Computed properties of Fe3Co6NiPd5 (Cm)

This crystal was modelled from FeCo2Ni2 (R3m; itself made from Ni by substitution) by replacing 83.3% of the Ni by Pd in an ordered pattern.

The DFT code relaxed the cell in PBEsol, with the DFT code's soft PAW datasets, plane waves to 420 eV, Gaussian smearing of 0.1 eV. A copy was also relaxed with the machine-learned potential MACE-MPA-0.

Computing times, on virtual CPUs of a shared AMD EPYC server
Method | k-points | One run
PBEsol | 13×13×5 | 9.3 min on 8 CPUs
r2SCAN | 13×13×5 | 8.5 min on 8 CPUs
MACE-MPA-0 | n/a | under 1 s on 1 CPU
One run is the wall time to compute the 15-atom cell from scratch, at fixed geometry with those k-points, plus any analysis of its bands, orbitals and charges, which differs between methods.

Bulk Fe3Co6NiPd5 was computed with parallel spins. At its relaxed geometry under PBEsol, the lower of two antiparallel starts ends about 45 meV per magnetic atom higher, and no other order was tried. The k-mesh alone changes the proportions of a cell here by 1.6%, so axial ratios and single lattice constants are uncertain by about that much.

The crystal is monoclinic (Cm). Its primitive cell in POSCAR format:
Fe3Co6NiPd5
1.0
-0.002 -4.5064 0.0168
-3.9056 -2.2549 0.0337
1.3693 0.7906 -10.4317
Fe Co Pd Ni
3 6 5 1
Direct
0 0.3786 0.1897
0.3355 0.712 0.1902
0.6645 0.0475 0.1902
0 0.0118 0.0048
0.3222 0.3647 0.0037
0.6778 0.6869 0.0037
0.3237 0.5345 0.6047
0.6763 0.8582 0.6047
0 0.2105 0.6049
0.3334 0.9393 0.8032
0.6666 0.2727 0.8032
0 0.7928 0.3978
0.3336 0.1256 0.3984
0.6664 0.4592 0.3984
0 0.6054 0.8023

Formation energy (eV/atom): PBEsol gives 0.106, MACE-MPA-0 gives 0.086
Spin moment per atom (μB): PBEsol gives 1.39
Volume per atom (Å³): PBEsol gives 12.22, MACE-MPA-0 gives 12.95
Bulk modulus (GPa): MACE-MPA-0 gives 166

It has no band gap in PBEsol, and the states at the Fermi level are mainly Co d and Fe d.

At 0 K, MACE-MPA-0 finds no imaginary vibration in a supercell of 60 atoms. In PBEsol it is unstable against its elements.